Relaxed structures: BC2N

In BC2N, every N atom was replaced by O or P. Each began in the structure of BC2N, and the atoms and the lattice relaxed within its symmetry.

BC2O (P2221), unstable to distortion according to a learned potential, relaxed in PBE (VASP):
{"group": "P222_1", "cell": {"a": 3.956, "b": 4.039, "c": 3.641}, "sites": [["B", "2a", 0.2182, 0, 0], ["C", "2b", 0.3951, 0.5, 0.5], ["C", "2d", 0.5, 0.249, 0.25], ["O", "2c", 0, 0.1868, 0.75]]}

BC2O (P2221), held on the lattice of BC2N, relaxed in PBE (VASP):
{"group": "P222_1", "cell": {"a": 3.602, "b": 3.65, "c": 3.608}, "sites": [["B", "2a", 0.24, 0, 0], ["C", "2b", 0.3435, 0.5, 0.5], ["C", "2d", 0.5, 0.2493, 0.25], ["O", "2c", 0, 0.2177, 0.75]]}
